Relaxed structures: Nb4W2RuCu

In Nb4W2RuCu, one W atom in 8 was replaced by Mo or Ta. All runs used one cell of 32 atoms, in which the atoms and the lattice relaxed.

Mo substituting for W in Nb4W2RuCu (R-3m), 1 in 8, relaxed in r2SCAN:
{"group": "R3m", "cell": {"a": 9.009, "c": 22.119}, "sites": [["Cu", "3a", 0, 0, 0.4999], ["Cu", "9b", 0.1667, 0.3333, 0.8333], ["Mo", "3a", 0, 0, 0.7512], ["Nb", "3a", 0, 0, 0.1239], ["Nb", "3a", 0, 0, 0.3751], ["Nb", "3a", 0, 0, 0.6252], ["Nb", "3a", 0, 0, 0.8762], ["Nb", "9b", 0.0006, 0.5003, 0.375], ["Nb", "9b", 0.1667, 0.3334, 0.9584], ["Nb", "9b", 0.1668, 0.3335, 0.2092], ["Nb", "9b", 0.1669, 0.3338, 0.4573], ["Ru", "3a", 0, 0, 0], ["Ru", "9b", 0.0001, 0.5, 0], ["W", "3a", 0, 0, 0.2486], ["W", "9b", 0.0001, 0.5, 0.2487], ["W", "9b", 0.1667, 0.3334, 0.0846]]}

Mo substituting for W in Nb4W2RuCu (R-3m), 1 in 8, relaxed in PBEsol:
{"group": "R3m", "cell": {"a": 8.948, "c": 21.952}, "sites": [["Cu", "3a", 0, 0, 0.0001], ["Cu", "9b", 0.0001, 0.5, 0], ["Mo", "3a", 0, 0, 0.7489], ["Nb", "3a", 0, 0, 0.1251], ["Nb", "3a", 0, 0, 0.3761], ["Nb", "3a", 0, 0, 0.6239], ["Nb", "3a", 0, 0, 0.8747], ["Nb", "9b", 0, 0.5, 0.8749], ["Nb", "9b", 0.0002, 0.5001, 0.6241], ["Nb", "9b", 0.0006, 0.5003, 0.3761], ["Nb", "9b", 0.167, 0.334, 0.4584], ["Ru", "3a", 0, 0, 0.5], ["Ru", "9b", 0.1667, 0.3334, 0.8333], ["W", "3a", 0, 0, 0.2513], ["W", "9b", 0, 0.5, 0.7488], ["W", "9b", 0.1667, 0.3334, 0.5846]]}

Mo substituting for W in Nb4W2RuCu (R-3m), 1 in 8, relaxed in HSE06:
{"group": "R3m", "cell": {"a": 8.981, "c": 22.09}, "sites": [["Cu", "3a", 0, 0, 0.5], ["Cu", "9b", 0.1667, 0.3334, 0.8333], ["Mo", "3a", 0, 0, 0.7508], ["Nb", "3a", 0, 0, 0.1236], ["Nb", "3a", 0, 0, 0.3751], ["Nb", "3a", 0, 0, 0.6252], ["Nb", "3a", 0, 0, 0.8765], ["Nb", "9b", 0.0009, 0.5005, 0.3751], ["Nb", "9b", 0.1667, 0.3334, 0.9584], ["Nb", "9b", 0.1668, 0.3335, 0.2095], ["Nb", "9b", 0.167, 0.334, 0.457], ["Ru", "3a", 0, 0, 0], ["Ru", "9b", 0.0001, 0.5, 0], ["W", "3a", 0, 0, 0.2489], ["W", "9b", 0.0001, 0.5, 0.249], ["W", "9b", 0.1667, 0.3333, 0.0844]]}

Ta substituting for W in Nb4W2RuCu (R-3m), 1 in 8, relaxed in r2SCAN:
{"group": "R3m", "cell": {"a": 9.022, "c": 22.149}, "sites": [["Cu", "3a", 0, 0, 0.0003], ["Cu", "9b", 0.0018, 0.5009, 0.9997], ["Nb", "3a", 0, 0, 0.1244], ["Nb", "3a", 0, 0, 0.377], ["Nb", "3a", 0, 0, 0.6245], ["Nb", "3a", 0, 0, 0.8749], ["Nb", "9b", 0.0007, 0.5003, 0.3757], ["Nb", "9b", 0.0032, 0.5016, 0.6245], ["Nb", "9b", 0.167, 0.334, 0.4581], ["Nb", "9b", 0.1674, 0.3349, 0.2082], ["Ru", "3a", 0, 0, 0.5001], ["Ru", "9b", 0.0011, 0.5006, 0.4998], ["Ta", "3a", 0, 0, 0.2515], ["W", "3a", 0, 0, 0.7486], ["W", "9b", 0.0001, 0.5001, 0.7489], ["W", "9b", 0.0002, 0.5001, 0.2511]]}

Ta substituting for W in Nb4W2RuCu (R-3m), 1 in 8, relaxed in PBEsol:
{"group": "R3m", "cell": {"a": 8.96, "c": 21.991}, "sites": [["Cu", "3a", 0, 0, 0.5003], ["Cu", "9b", 0.0018, 0.5009, 0.4997], ["Nb", "3a", 0, 0, 0.1244], ["Nb", "3a", 0, 0, 0.3748], ["Nb", "3a", 0, 0, 0.6246], ["Nb", "3a", 0, 0, 0.8771], ["Nb", "9b", 0.0007, 0.5003, 0.8758], ["Nb", "9b", 0.0031, 0.5016, 0.1245], ["Nb", "9b", 0.167, 0.3341, 0.9582], ["Nb", "9b", 0.1674, 0.3347, 0.7081], ["Ru", "3a", 0, 0, 0.0001], ["Ru", "9b", 0.001, 0.5005, 0.9998], ["Ta", "3a", 0, 0, 0.7516], ["W", "3a", 0, 0, 0.2487], ["W", "9b", 0.0001, 0.5001, 0.249], ["W", "9b", 0.0003, 0.5001, 0.7511]]}

Ta substituting for W in Nb4W2RuCu (R-3m), 1 in 8, relaxed in HSE06:
{"group": "R3m", "cell": {"a": 8.995, "c": 22.108}, "sites": [["Cu", "3a", 0, 0, 0.0004], ["Cu", "9b", 0.0014, 0.5007, 0.9998], ["Nb", "3a", 0, 0, 0.1246], ["Nb", "3a", 0, 0, 0.3773], ["Nb", "3a", 0, 0, 0.6241], ["Nb", "3a", 0, 0, 0.8748], ["Nb", "9b", 0.0007, 0.5003, 0.3761], ["Nb", "9b", 0.0033, 0.5016, 0.6242], ["Nb", "9b", 0.167, 0.334, 0.4582], ["Nb", "9b", 0.1674, 0.3348, 0.2081], ["Ru", "3a", 0, 0, 0.5001], ["Ru", "9b", 0.0013, 0.5007, 0.4998], ["Ta", "3a", 0, 0, 0.2514], ["W", "3a", 0, 0, 0.7488], ["W", "9b", 0.0002, 0.5001, 0.7491], ["W", "9b", 0.0002, 0.5001, 0.2509]]}

Ta substituting for W in Nb4W2RuCu (R-3m), 1 in 8, relaxed in HISS:
{"group": "R3m", "cell": {"a": 8.981, "c": 22.093}, "sites": [["Cu", "3a", 0, 0, 0.9996], ["Cu", "9b", 0.1673, 0.3346, 0.3335], ["Nb", "3a", 0, 0, 0.1253], ["Nb", "3a", 0, 0, 0.376], ["Nb", "3a", 0, 0, 0.6225], ["Nb", "3a", 0, 0, 0.8755], ["Nb", "9b", 0.0006, 0.5003, 0.8751], ["Nb", "9b", 0.0015, 0.5007, 0.1252], ["Nb", "9b", 0.167, 0.334, 0.9572], ["Nb", "9b", 0.1684, 0.3368, 0.7093], ["Ru", "3a", 0, 0, 0.4999], ["Ru", "9b", 0.1673, 0.3347, 0.8336], ["Ta", "3a", 0, 0, 0.7486], ["W", "3a", 0, 0, 0.2512], ["W", "9b", 0.1667, 0.3335, 0.5842], ["W", "9b", 0.1668, 0.3336, 0.0824]]}
